Relaxed structures: MoN

One point defect at a time was put into MoN: N vacancy; Mo vacancy (site 1 of 2); Mo vacancy (site 2 of 2). The perfect cell has 32 atoms. Its lattice was held, and the atoms relaxed.

A neutral N vacancy in MoN (P63/mmc), 32-atom cell, relaxed in r2SCAN (VASP):
{"group": "P3m1", "cell": {"a": 5.701, "c": 11.402}, "sites": [["Mo", "1b", "1/3", "2/3", 0.0003], ["Mo", "1b", "1/3", "2/3", 0.2503], ["Mo", "1b", "1/3", "2/3", 0.4984], ["Mo", "1b", "1/3", "2/3", 0.7489], ["Mo", "3d", 0.331, 0.1655, 0.4991], ["Mo", "3d", 0.332, 0.166, 0.0009], ["Mo", "3d", 0.3331, 0.1665, 0.7497], ["Mo", "3d", 0.3338, 0.1669, 0.2518], ["N", "1a", 0, 0, 0.1351], ["N", "1c", "2/3", "1/3", 0.6283], ["N", "1c", "2/3", "1/3", 0.8712], ["N", "3d", 0.0029, 0.5015, 0.1289], ["N", "3d", 0.1659, 0.3318, 0.6287], ["N", "3d", 0.1666, 0.3333, 0.8693], ["N", "3d", 0.5009, 0.0017, 0.3704]]}

A neutral Mo vacancy (site 1 of 2) in MoN (P63/mmc), 32-atom cell, relaxed in r2SCAN (VASP):
{"group": "P-6m2", "cell": {"a": 5.701, "c": 11.402}, "sites": [["Mo", "1b", 0, 0, 0.5], ["Mo", "2g", 0, 0, 0.2331], ["Mo", "3j", 0.003, 0.5015, 0], ["Mo", "3k", 0.5006, 0.0013, 0.5], ["Mo", "6n", 0.5059, 0.0119, 0.2478], ["N", "2h", "1/3", "2/3", 0.3779], ["N", "2i", "2/3", "1/3", 0.115], ["N", "6n", 0.1677, 0.3354, 0.1252], ["N", "6n", 0.334, 0.167, 0.3819]]}

A neutral Mo vacancy (site 2 of 2) in MoN (P63/mmc), 32-atom cell, relaxed in r2SCAN (VASP):
{"group": "P-3m1", "cell": {"a": 5.701, "c": 11.402}, "sites": [["Mo", "1a", 0, 0, 0], ["Mo", "2c", 0, 0, 0.2584], ["Mo", "3e", 0, 0.5, 0], ["Mo", "3f", 0, 0.5, 0.5], ["Mo", "6i", 0.0048, 0.5024, 0.2521], ["N", "2d", "1/3", "2/3", 0.6275], ["N", "2d", "1/3", "2/3", 0.8681], ["N", "6i", 0.1664, 0.3327, 0.1318], ["N", "6i", 0.1682, 0.3363, 0.3708]]}
